Relaxed structures: MgGeN2

In MgGeN2, every N atom was replaced by P or As. Each began in the structure of MgGeN2, and the atoms and the lattice relaxed within its symmetry.

MgGeN2 (I-42d), relaxed in LDA (Quantum ESPRESSO):
{"group": "I-42d", "cell": {"a": 4.65, "c": 8.491}, "sites": [["Ge", "4b", 0, 0, 0.5], ["Mg", "4a", 0, 0, 0], ["N", "8d", 0.2122, 0.75, 0.625]]}
